Relaxed structures: Hf5Mn4Fe

Films of Hf5Mn4Fe were cut with (110) or (101) faces. Each has the bulk's composition, and bare surfaces. Indices refer to the conventional cell of the ordered crystal (P4/mmm). On the cubic axes of the simpler crystal in which Mn and Fe aren't told apart, (110) is of the type {110} and (101) is of the type {510}. The in-plane lattice was held at the bulk's, and all atoms relaxed.

Hf5Mn4Fe (P4/mmm), spin-polarized, relaxed in PBEsol:
{"group": "P4/mmm", "cell": {"a": 3.118, "c": 15.622}, "sites": [["Fe", "1d", 0.5, 0.5, 0.5], ["Hf", "1a", 0, 0, 0], ["Hf", "2g", 0, 0, 0.201], ["Hf", "2g", 0, 0, 0.4007], ["Mn", "2h", 0.5, 0.5, 0.1], ["Mn", "2h", 0.5, 0.5, 0.3007]]}

The (110) surface of Hf5Mn4Fe (P4/mmm), 8.8 Å film, spin-polarized, relaxed in r2SCAN:
40
Lattice="16.8937 0 0 0 4.5347 0 0 0 19.6139" pbc="T T F"
Hf 0 2.267 6.267
Hf 3.374 2.267 6.325
Hf 13.52 2.267 6.325
Hf 6.927 2.267 6.462
Hf 9.967 2.267 6.462
Mn 1.7 0 6.584
Mn 5.137 0 6.594
Fe 8.447 0 6.641
Mn 11.756 0 6.594
Mn 15.194 0 6.584
Mn 1.691 2.267 8.385
Mn 5.086 2.267 8.445
Mn 11.807 2.267 8.445
Mn 15.203 2.267 8.385
Hf 0 0 8.699
Hf 3.394 0 8.702
Hf 6.867 0 8.7
Hf 10.027 0 8.7
Hf 13.5 0 8.702
Fe 8.447 2.267 8.656
Hf 0 2.267 10.915
Hf 3.394 2.267 10.912
Hf 6.867 2.267 10.914
Hf 10.027 2.267 10.914
Hf 13.5 2.267 10.912
Fe 8.447 0 10.958
Mn 1.691 0 11.228
Mn 5.086 0 11.169
Mn 11.807 0 11.169
Mn 15.203 0 11.228
Mn 1.7 2.267 13.029
Mn 5.137 2.267 13.02
Fe 8.447 2.267 12.973
Mn 11.756 2.267 13.02
Mn 15.194 2.267 13.029
Hf 6.927 0 13.152
Hf 9.967 0 13.152
Hf 0 0 13.347
Hf 3.374 0 13.289
Hf 13.52 0 13.289

The (110) surface of Hf5Mn4Fe (P4/mmm), 8.8 Å film, spin-polarized, relaxed in PBEsol:
40
Lattice="15.6217 0 0 0 4.4091 0 0 0 19.6139" pbc="T T F"
Hf 0 2.205 6.421
Hf 3.138 2.205 6.437
Hf 12.484 2.205 6.437
Hf 6.301 2.205 6.465
Hf 9.321 2.205 6.465
Mn 4.696 0 6.647
Mn 10.925 0 6.647
Mn 1.591 0 6.663
Fe 7.811 0 6.693
Mn 14.031 0 6.663
Mn 1.563 2.205 8.561
Mn 4.699 2.205 8.59
Fe 7.811 2.205 8.646
Mn 10.923 2.205 8.59
Mn 14.059 2.205 8.561
Hf 0 0 8.736
Hf 3.141 0 8.747
Hf 6.276 0 8.731
Hf 9.345 0 8.731
Hf 12.48 0 8.747
Hf 0 2.205 10.878
Hf 3.141 2.205 10.867
Hf 6.276 2.205 10.883
Hf 9.345 2.205 10.883
Hf 12.48 2.205 10.867
Mn 4.699 0 11.024
Fe 7.811 0 10.967
Mn 10.923 0 11.024
Mn 1.563 0 11.053
Mn 14.059 0 11.053
Fe 7.811 2.205 12.921
Mn 1.591 2.205 12.951
Mn 4.696 2.205 12.967
Mn 10.925 2.205 12.967
Mn 14.031 2.205 12.951
Hf 6.301 0 13.148
Hf 9.321 0 13.148
Hf 0 0 13.193
Hf 3.138 0 13.177
Hf 12.484 0 13.177

The (101) surface of Hf5Mn4Fe (P4/mmm), 12.2 Å film, spin-polarized, relaxed in r2SCAN:
40
Lattice="17.1945 0 0 0 3.2065 0 0 0 24.623" pbc="T T F"
Mn 1.155 1.603 6.338
Hf 9.674 0 6.6
Mn 4.518 1.603 6.914
Hf 12.966 0 7.18
Hf 16.103 0 7.462
Fe 8.155 1.603 7.843
Hf 2.54 0 8.192
Mn 11.075 1.603 8.349
Mn 14.277 1.603 8.745
Hf 6.15 0 8.767
Mn 0.37 1.603 9.221
Hf 9.165 0 9.674
Mn 4.088 1.603 10.041
Hf 12.512 0 10.234
Hf 15.626 0 10.523
Fe 7.257 1.603 10.748
Hf 1.914 0 11.17
Mn 10.544 1.603 11.667
Hf 5.465 0 11.912
Mn 14.04 1.603 12.246
Mn 17.056 1.603 12.377
Hf 8.436 0 12.711
Mn 3.357 1.603 12.956
Hf 11.987 0 13.453
Fe 6.644 1.603 13.875
Hf 15.47 0 14.1
Hf 1.389 0 14.389
Mn 9.813 1.603 14.582
Hf 4.736 0 14.949
Mn 13.531 1.603 15.402
Hf 7.751 0 15.856
Mn 16.819 1.603 15.878
Mn 2.826 1.603 16.274
Hf 11.361 0 16.431
Fe 5.746 1.603 16.78
Hf 14.993 0 17.161
Hf 0.935 0 17.443
Mn 9.383 1.603 17.709
Hf 4.227 0 18.023
Mn 12.746 1.603 18.285

The (101) surface of Hf5Mn4Fe (P4/mmm), 12.2 Å film, spin-polarized, relaxed in PBEsol:
40
Lattice="15.9298 0 0 0 3.1177 0 0 0 24.623" pbc="T T F"
Mn 1.515 1.559 6.462
Hf 8.971 0 6.675
Mn 4.462 1.559 6.953
Hf 12.178 0 7.223
Hf 15.363 0 7.724
Fe 7.482 1.559 7.879
Hf 2.566 0 8.346
Mn 10.401 1.559 8.291
Mn 13.462 1.559 8.849
Hf 5.639 0 8.925
Mn 0.605 1.559 9.427
Hf 8.626 0 9.667
Mn 3.74 1.559 10.106
Hf 11.66 0 10.202
Hf 14.709 0 10.747
Fe 6.763 1.559 10.816
Hf 1.841 0 11.341
Mn 9.847 1.559 11.48
Hf 4.915 0 11.945
Mn 12.893 1.559 12.041
Mn 15.915 1.559 12.582
Hf 7.964 0 12.678
Mn 3.031 1.559 13.143
Hf 11.037 0 13.282
Fe 6.116 1.559 13.807
Hf 14.1 0 13.876
Hf 1.219 0 14.421
Mn 9.139 1.559 14.517
Hf 4.252 0 14.956
Mn 12.273 1.559 15.196
Hf 7.239 0 15.698
Mn 15.347 1.559 15.774
Hf 10.313 0 16.277
Mn 2.477 1.559 16.332
Fe 5.397 1.559 16.744
Hf 13.446 0 16.899
Hf 0.7 0 17.4
Mn 8.416 1.559 17.67
Hf 3.907 0 17.948
Mn 11.363 1.559 18.161
